Relaxed structures: Zn2InAl3O8

In Zn2InAl3O8, every In atom was replaced by Sc or Ga. Each began in the structure of Zn2InAl3O8, and the atoms and the lattice relaxed within its symmetry.

Zn2GaAl3O8 (Cm), held on the lattice of Zn2InAl3O8, relaxed in PBE:
{"group": "Cm", "cell": {"a": 17.247, "b": 3.179, "c": 5.543, "beta": 96.53}, "sites": [["Al", "2a", 0.3224, 0, 0.1076], ["Al", "2a", 0.323, 0.5, 0.6059], ["Al", "2a", 0.4922, 0, 0.4989], ["Ga", "2a", 0.4921, 0.5, 0.9989], ["O", "2a", 0.0482, 0.5, 0.8413], ["O", "2a", 0.0489, 0, 0.3631], ["O", "2a", 0.2095, 0, 0.069], ["O", "2a", 0.2103, 0.5, 0.5702], ["O", "2a", 0.3232, 0, 0.4393], ["O", "2a", 0.3251, 0.5, 0.9403], ["O", "2a", 0.4368, 0.5, 0.6361], ["O", "2a", 0.4376, 0, 0.1567], ["Zn", "2a", 0.1654, 0, 0.3878], ["Zn", "2a", 0.1654, 0.5, 0.8848]]}
